Relaxed structures: SnSi2Ge3

Biaxial strain was applied to SnSi2Ge3 in the (0001) plane. Positive strain is tensile. Indices refer to the conventional cell of the ordered crystal (P3m1). On the cubic axes of the simpler crystal in which Si and Sn aren't told apart, (0001) is of the type {111}. The atoms and the rest of the lattice relaxed, so that the only stress is the imposed one.

SnSi2Ge3 (P3m1), relaxed in r2SCAN+rVV10 (VASP):
{"group": "P3m1", "cell": {"a": 4.048, "c": 9.964}, "sites": [["Ge", "1a", 0, 0, 0.2318], ["Ge", "1b", "1/3", "2/3", 0.5994], ["Ge", "1c", "2/3", "1/3", 0.9167], ["Si", "1a", 0, 0, 0.9927], ["Si", "1c", "2/3", "1/3", 0.675], ["Sn", "1b", "1/3", "2/3", 0.3344]]}

SnSi2Ge3 (P3m1), -0.5% biaxial strain in the (0001) plane, relaxed in r2SCAN (VASP):
{"group": "P3m1", "cell": {"a": 4.032, "c": 9.992}, "sites": [["Ge", "1a", 0, 0, 0.2312], ["Ge", "1b", "1/3", "2/3", 0.5994], ["Ge", "1c", "2/3", "1/3", 0.9165], ["Si", "1a", 0, 0, 0.9929], ["Si", "1c", "2/3", "1/3", 0.6754], ["Sn", "1b", "1/3", "2/3", 0.3347]]}

SnSi2Ge3 (P3m1), -0.5% biaxial strain in the (0001) plane, relaxed in PBEsol (GPAW):
{"group": "P3m1", "cell": {"a": 4.034, "c": 9.992}, "sites": [["Ge", "1a", 0, 0, 0.2316], ["Ge", "1b", "1/3", "2/3", 0.5992], ["Ge", "1c", "2/3", "1/3", 0.9164], ["Si", "1a", 0, 0, 0.9925], ["Si", "1c", "2/3", "1/3", 0.6749], ["Sn", "1b", "1/3", "2/3", 0.3353]]}

SnSi2Ge3 (P3m1), -0.5% biaxial strain in the (0001) plane, relaxed in r2SCAN+rVV10 (VASP):
{"group": "P3m1", "cell": {"a": 4.026, "c": 9.985}, "sites": [["Ge", "1a", 0, 0, 0.2313], ["Ge", "1b", "1/3", "2/3", 0.5992], ["Ge", "1c", "2/3", "1/3", 0.9164], ["Si", "1a", 0, 0, 0.9929], ["Si", "1c", "2/3", "1/3", 0.6753], ["Sn", "1b", "1/3", "2/3", 0.3349]]}

SnSi2Ge3 (P3m1), +0.5% biaxial strain in the (0001) plane, relaxed in r2SCAN (VASP):
{"group": "P3m1", "cell": {"a": 4.073, "c": 9.955}, "sites": [["Ge", "1a", 0, 0, 0.2321], ["Ge", "1b", "1/3", "2/3", 0.5997], ["Ge", "1c", "2/3", "1/3", 0.9169], ["Si", "1a", 0, 0, 0.9926], ["Si", "1c", "2/3", "1/3", 0.6749], ["Sn", "1b", "1/3", "2/3", 0.3338]]}

SnSi2Ge3 (P3m1), +0.5% biaxial strain in the (0001) plane, relaxed in PBEsol (GPAW):
{"group": "P3m1", "cell": {"a": 4.075, "c": 9.948}, "sites": [["Ge", "1a", 0, 0, 0.2326], ["Ge", "1b", "1/3", "2/3", 0.5996], ["Ge", "1c", "2/3", "1/3", 0.9171], ["Si", "1a", 0, 0, 0.9921], ["Si", "1c", "2/3", "1/3", 0.6744], ["Sn", "1b", "1/3", "2/3", 0.3343]]}

SnSi2Ge3 (P3m1), +0.5% biaxial strain in the (0001) plane, relaxed in r2SCAN+rVV10 (VASP):
{"group": "P3m1", "cell": {"a": 4.066, "c": 9.946}, "sites": [["Ge", "1a", 0, 0, 0.2322], ["Ge", "1b", "1/3", "2/3", 0.5996], ["Ge", "1c", "2/3", "1/3", 0.9169], ["Si", "1a", 0, 0, 0.9926], ["Si", "1c", "2/3", "1/3", 0.6748], ["Sn", "1b", "1/3", "2/3", 0.3339]]}

SnSi2Ge3 (P3m1), +1% biaxial strain in the (0001) plane, relaxed in r2SCAN (VASP):
{"group": "P3m1", "cell": {"a": 4.093, "c": 9.937}, "sites": [["Ge", "1a", 0, 0, 0.2326], ["Ge", "1b", "1/3", "2/3", 0.5999], ["Ge", "1c", "2/3", "1/3", 0.9171], ["Si", "1a", 0, 0, 0.9924], ["Si", "1c", "2/3", "1/3", 0.6746], ["Sn", "1b", "1/3", "2/3", 0.3333]]}

SnSi2Ge3 (P3m1), +1% biaxial strain in the (0001) plane, relaxed in PBEsol (GPAW):
{"group": "P3m1", "cell": {"a": 4.095, "c": 9.927}, "sites": [["Ge", "1a", 0, 0, 0.233], ["Ge", "1b", "1/3", "2/3", 0.5999], ["Ge", "1c", "2/3", "1/3", 0.9173], ["Si", "1a", 0, 0, 0.9919], ["Si", "1c", "2/3", "1/3", 0.6741], ["Sn", "1b", "1/3", "2/3", 0.3338]]}

SnSi2Ge3 (P3m1), +1% biaxial strain in the (0001) plane, relaxed in r2SCAN+rVV10 (VASP):
{"group": "P3m1", "cell": {"a": 4.087, "c": 9.926}, "sites": [["Ge", "1a", 0, 0, 0.2326], ["Ge", "1b", "1/3", "2/3", 0.5998], ["Ge", "1c", "2/3", "1/3", 0.9172], ["Si", "1a", 0, 0, 0.9924], ["Si", "1c", "2/3", "1/3", 0.6745], ["Sn", "1b", "1/3", "2/3", 0.3335]]}

SnSi2Ge3 (P3m1), +1% biaxial strain in the (0001) plane, other dimensions held, relaxed in r2SCAN (VASP):
{"group": "P3m1", "cell": {"a": 4.093, "c": 9.972}, "sites": [["Ge", "1a", 0, 0, 0.2324], ["Ge", "1b", "1/3", "2/3", 0.5997], ["Ge", "1c", "2/3", "1/3", 0.917], ["Si", "1a", 0, 0, 0.9926], ["Si", "1c", "2/3", "1/3", 0.6748], ["Sn", "1b", "1/3", "2/3", 0.3334]]}

SnSi2Ge3 (P3m1), +1% biaxial strain in the (0001) plane, other dimensions held, relaxed in PBEsol (GPAW):
{"group": "P3m1", "cell": {"a": 4.095, "c": 9.97}, "sites": [["Ge", "1a", 0, 0, 0.2328], ["Ge", "1b", "1/3", "2/3", 0.5997], ["Ge", "1c", "2/3", "1/3", 0.9172], ["Si", "1a", 0, 0, 0.9921], ["Si", "1c", "2/3", "1/3", 0.6743], ["Sn", "1b", "1/3", "2/3", 0.334]]}

SnSi2Ge3 (P3m1), +1% biaxial strain in the (0001) plane, other dimensions held, relaxed in r2SCAN+rVV10 (VASP):
{"group": "P3m1", "cell": {"a": 4.087, "c": 9.973}, "sites": [["Ge", "1a", 0, 0, 0.2324], ["Ge", "1b", "1/3", "2/3", 0.5996], ["Ge", "1c", "2/3", "1/3", 0.917], ["Si", "1a", 0, 0, 0.9926], ["Si", "1c", "2/3", "1/3", 0.6748], ["Sn", "1b", "1/3", "2/3", 0.3336]]}
